Relaxed structures: HfZrN2

In HfZrN2, one Zr atom in 8 was replaced by Sc, W or Pb. All runs used one cell of 32 atoms, in which the atoms and the lattice relaxed.

HfZrN2 (P-1), relaxed in r2SCAN:
{"group": "P-1", "cell": {"a": 3.217, "b": 5.57, "c": 5.601, "alpha": 80.15, "beta": 89.8, "gamma": 73.3}, "sites": [["Hf", "2i", 0.1241, 0.7522, 0.3716], ["N", "1a", 0, 0, 0], ["N", "1f", 0.5, 0, 0.5], ["N", "2i", 0.2512, 0.4974, 0.7365], ["Zr", "2i", 0.3717, 0.2561, 0.1216]]}

Sc substituting for Zr in HfZrN2 (P-1), 1 in 8, relaxed in r2SCAN:
32
Lattice="-5.3299 -4.8249 0.0025 -4.3513 1.6007 -5.4923 0.9741 -6.436 -5.5077" pbc="T T T"
Zr -4.849 -6.434 -10.336
N -6.298 -8.065 -9.573
Hf -2.416 -4.836 -8.955
Hf -7.758 -6.438 -8.941
N -3.865 -6.443 -8.246
N -3.863 -3.225 -8.25
Hf -5.316 -8.051 -7.552
Hf -5.308 -4.827 -7.542
N -1.416 -4.827 -6.952
N -6.743 -6.436 -6.945
N -6.738 -3.223 -6.898
Zr -2.861 -6.435 -6.175
Zr -8.209 -4.842 -6.165
Zr -2.877 -3.218 -6.166
N -4.349 -8.043 -5.503
N -4.378 -4.817 -5.495
N -9.669 -3.22 -5.49
N -4.378 -1.635 -5.483
Zr -5.837 -6.447 -4.823
Zr -0.508 -4.832 -4.834
Sc -5.815 -3.221 -4.812
N -1.966 -6.44 -4.051
N -7.271 -4.806 -4.07
N -1.964 -3.224 -4.051
Hf -3.399 -4.825 -3.463
Hf -3.401 -1.616 -3.453
N -4.851 -3.225 -2.767
N -4.84 -6.428 -2.748
Hf -6.288 -4.833 -2.048
Hf -0.956 -3.216 -2.043
N -2.396 -1.618 -1.448
Zr -3.857 -3.212 -0.671

Sc substituting for Zr in HfZrN2 (P-1), 1 in 8, relaxed in PBE:
32
Lattice="-5.3494 -4.8427 -0.0002 -4.3704 1.6069 -5.509 0.9764 -6.4615 -5.523" pbc="T T T"
Zr -4.866 -6.465 -10.361
N -6.322 -8.095 -9.609
Hf -7.789 -6.462 -8.968
Hf -2.427 -4.854 -8.98
N -3.882 -6.467 -8.272
N -3.881 -3.237 -8.274
Hf -5.337 -8.083 -7.579
Hf -5.332 -4.846 -7.567
N -6.777 -6.463 -6.953
N -1.429 -4.849 -6.954
N -6.769 -3.234 -6.916
Zr -2.885 -6.464 -6.199
Zr -8.245 -4.853 -6.189
Zr -2.899 -3.232 -6.19
N -4.368 -8.075 -5.52
N -4.391 -4.835 -5.512
N -9.714 -3.234 -5.51
N -4.391 -1.639 -5.501
Zr -5.851 -6.466 -4.837
Zr -0.501 -4.849 -4.843
Sc -5.838 -3.233 -4.829
N -1.969 -6.463 -4.082
N -7.299 -4.829 -4.094
N -1.967 -3.234 -4.08
Hf -3.415 -4.844 -3.469
Hf -3.416 -1.624 -3.46
N -4.86 -6.455 -2.757
N -4.87 -3.236 -2.776
Hf -6.311 -4.848 -2.061
Hf -0.962 -3.229 -2.052
N -2.408 -1.621 -1.438
Zr -3.875 -3.227 -0.675

W substituting for Zr in HfZrN2 (P-1), 1 in 8, relaxed in r2SCAN:
32
Lattice="-5.299 -4.8019 0.0288 -4.3053 1.5998 -5.502 0.9945 -6.4041 -5.5333" pbc="T T T"
Zr -4.807 -6.422 -10.359
N -6.23 -8.003 -9.524
Hf -2.343 -4.807 -8.998
Hf -7.683 -6.387 -8.948
N -3.802 -6.403 -8.272
N -3.803 -3.203 -8.27
Hf -5.245 -8.005 -7.545
Hf -5.23 -4.798 -7.537
N -6.671 -6.395 -6.96
N -1.369 -4.808 -6.993
N -6.672 -3.203 -6.99
Zr -2.795 -6.419 -6.185
Zr -2.802 -3.205 -6.165
Zr -8.046 -4.761 -6.127
N -4.288 -8.015 -5.506
N -4.35 -4.754 -5.488
N -9.594 -3.212 -5.47
N -4.325 -1.626 -5.502
Zr -0.507 -4.8 -4.862
W -5.927 -3.2 -4.878
Zr -5.799 -6.392 -4.827
N -1.926 -6.409 -4.04
N -7.229 -4.813 -4.003
N -1.932 -3.186 -4.038
Hf -3.375 -4.798 -3.507
Hf -3.396 -1.624 -3.454
N -4.822 -3.198 -2.784
N -4.79 -6.407 -2.715
Hf -6.226 -4.8 -2.024
Hf -0.948 -3.213 -2.037
N -2.366 -1.608 -1.464
Zr -3.757 -3.223 -0.606

W substituting for Zr in HfZrN2 (P-1), 1 in 8, relaxed in PBE:
32
Lattice="-5.3337 -4.8266 0.0135 -4.3439 1.6021 -5.5063 0.9815 -6.4332 -5.5264" pbc="T T T"
Zr -4.842 -6.46 -10.354
N -6.289 -8.056 -9.571
Hf -7.752 -6.427 -8.955
Hf -2.392 -4.833 -8.991
N -3.854 -6.434 -8.272
N -3.851 -3.223 -8.267
Hf -5.304 -8.05 -7.571
Hf -5.293 -4.823 -7.54
N -1.409 -4.829 -6.966
N -6.742 -3.223 -6.961
N -6.738 -6.436 -6.948
Zr -2.853 -6.45 -6.199
Zr -8.147 -4.797 -6.155
Zr -2.861 -3.218 -6.176
N -4.343 -8.048 -5.517
N -4.377 -4.791 -5.493
N -4.363 -1.636 -5.505
N -4.337 1.594 -5.505
W -5.91 -3.224 -4.868
Zr -5.834 -6.421 -4.83
Zr -0.501 -4.826 -4.848
N -1.95 -6.437 -4.066
N -1.949 -3.209 -4.064
N -7.275 -4.832 -4.047
Hf -3.41 -4.82 -3.494
Hf -3.418 -1.631 -3.46
N -4.855 -3.215 -2.791
N -4.833 -6.443 -2.733
Hf -6.274 -4.823 -2.045
Hf -0.968 -3.228 -2.039
N -2.394 -1.611 -1.443
Zr -3.815 -3.233 -0.629

Pb substituting for Zr in HfZrN2 (P-1), 1 in 8, relaxed in r2SCAN:
32
Lattice="-5.3737 -4.8639 0.0227 -4.3704 1.6181 -5.5528 1.0053 -6.4906 -5.5852" pbc="T T T"
Zr -4.832 -6.453 -10.46
N -6.432 -8.009 -9.564
Hf -2.442 -4.89 -9.059
Hf -7.825 -6.443 -9.001
N -3.871 -6.511 -8.336
N -3.867 -3.239 -8.344
Hf -5.312 -4.892 -7.661
Hf -5.366 -8.087 -7.598
N -6.802 -3.236 -7.185
N -6.776 -6.46 -7.032
N -1.406 -4.882 -7.04
Zr -2.823 -6.545 -6.271
Zr -2.829 -3.216 -6.251
Zr -8.211 -4.848 -6.224
N -4.28 -4.972 -5.662
N -4.273 -1.521 -5.629
N -4.342 -8.117 -5.547
N -9.714 -3.236 -5.519
Zr -5.901 -6.525 -4.889
Zr -0.482 -4.866 -4.899
Pb -5.856 -3.246 -4.866
N -1.981 -6.485 -4.116
N -1.984 -3.252 -4.113
N -7.442 -4.967 -3.993
Hf -3.411 -4.876 -3.558
Hf -3.437 -1.655 -3.444
N -4.877 -6.452 -2.76
N -4.843 -3.264 -2.604
Hf -0.979 -3.227 -2.123
Hf -6.32 -4.888 -2.001
N -2.402 -1.666 -1.461
Zr -3.878 -3.233 -0.608

Pb substituting for Zr in HfZrN2 (P-1), 1 in 8, relaxed in PBE:
32
Lattice="-5.3958 -4.8842 0.0169 -4.3949 1.6254 -5.5703 1.0046 -6.5191 -5.5976" pbc="T T T"
Zr -4.851 -6.487 -10.482
N -6.462 -8.041 -9.602
Hf -2.459 -4.911 -9.078
Hf -7.865 -6.468 -9.031
N -3.894 -6.537 -8.361
N -3.891 -3.253 -8.369
Hf -5.342 -4.913 -7.687
Hf -5.389 -8.124 -7.627
N -6.841 -3.248 -7.201
N -6.816 -6.492 -7.034
N -1.422 -4.903 -7.041
Zr -2.851 -6.574 -6.296
Zr -8.266 -4.862 -6.26
Zr -2.861 -3.234 -6.276
N -4.302 -4.995 -5.681
N -4.372 -8.151 -5.565
N -4.293 -1.526 -5.643
N -9.767 -3.25 -5.541
Zr -5.915 -6.549 -4.897
Zr -0.482 -4.889 -4.905
Pb -5.888 -3.258 -4.884
N -1.986 -6.513 -4.145
N -1.988 -3.266 -4.143
N -7.471 -4.992 -4.027
Hf -3.432 -4.896 -3.566
Hf -3.455 -1.663 -3.458
N -4.902 -6.481 -2.772
N -4.862 -3.279 -2.614
Hf -0.983 -3.24 -2.129
Hf -6.347 -4.906 -2.019
N -2.415 -1.67 -1.451
Zr -3.905 -3.244 -0.612
